Crystal record: In3P2As (I4/mmm)

The starting structure is that of InP (Fm-3m), with 1/3 of the P replaced by As in one ordered arrangement.

r2SCAN: meta-GGA DFT (VASP), gave the structure
PBEsol: plane-wave DFT (GPAW), relaxed for itself
PET-MAD-S 1.6: machine-learned potential, relaxed for itself

Computing times, on virtual CPUs of a shared Intel Xeon server
Method | k-points | One run
r2SCAN (VASP) | 10×10×10 | not given
r2SCAN (GPAW) | 10×10×10 | 10 min on 8 CPUs
PBEsol (GPAW) | 10×10×10 | 8.3 min on 2 CPUs
PET-MAD-S 1.6 | n/a | under 1 s on 1 CPU
One run is the wall time to compute the 6-atom cell from scratch, at fixed geometry with those k-points, plus any analysis of its bands, orbitals and charges, which differs between methods.

The formation energy's elemental references include orthorhombic P. The density of states is a broadened average over interpolated bands, and can be 20% or more from the value at the Fermi level itself.

data_In3P2As
_symmetry_space_group_name_H-M 'I4/mmm'
_symmetry_Int_Tables_number 139
_cell_length_a 3.935
_cell_length_b 3.935
_cell_length_c 16.682
_cell_angle_alpha 90
_cell_angle_beta 90
_cell_angle_gamma 90
loop_
_atom_site_label
_atom_site_fract_x
_atom_site_fract_y
_atom_site_fract_z
P1 0 0 0.3334
As1 0 0 0
In1 0 0 0.1703
In2 0 0 0.5

Property | r2SCAN | PBEsol | PET-MAD-S 1.6
Formation energy (eV/atom) | −0.103 | −0.043 | −0.106
Volume per atom (Å³) | 21.53 | 21.00 | 21.47
Bulk modulus (GPa) | n/a | 81 | 72
Density of states at E_F (states/eV per atom) | 0.49 | 0.50 | n/a
Shear modulus (GPa) | n/a | 37 | 41
Debye temperature from elasticity (K) | n/a | 292 | 307
Highest phonon at Γ (cm⁻¹) | n/a | 244 | 246

It has no band gap in r2SCAN, and the states at the Fermi level are mainly P p and As p.

At 0 K, PBEsol finds no imaginary vibration at the zone centre.